Relaxed structures: PbCdS2

In PbCdS2, every S atom was replaced by Se or Te. Each began in the structure of PbCdS2, and the atoms and the lattice relaxed within its symmetry.

PbCdS2 (P3m1), unstable to distortion according to a learned potential, relaxed in LDA (VASP):
{"group": "P3m1", "cell": {"a": 4.114, "c": 7.696}, "sites": [["Cd", "1a", 0, 0, 0.5039], ["Pb", "1c", "2/3", "1/3", 0.0101], ["S", "1a", 0, 0, 0.8351], ["S", "1c", "2/3", "1/3", 0.4049]]}

PbCdSe2 (P3m1), held on the lattice of PbCdS2, relaxed in LDA (VASP):
{"group": "P3m1", "cell": {"a": 4.114, "c": 7.695}, "sites": [["Cd", "1a", 0, 0, 0.5049], ["Pb", "1c", "2/3", "1/3", 0.0181], ["Se", "1a", 0, 0, 0.834], ["Se", "1c", "2/3", "1/3", 0.397]]}
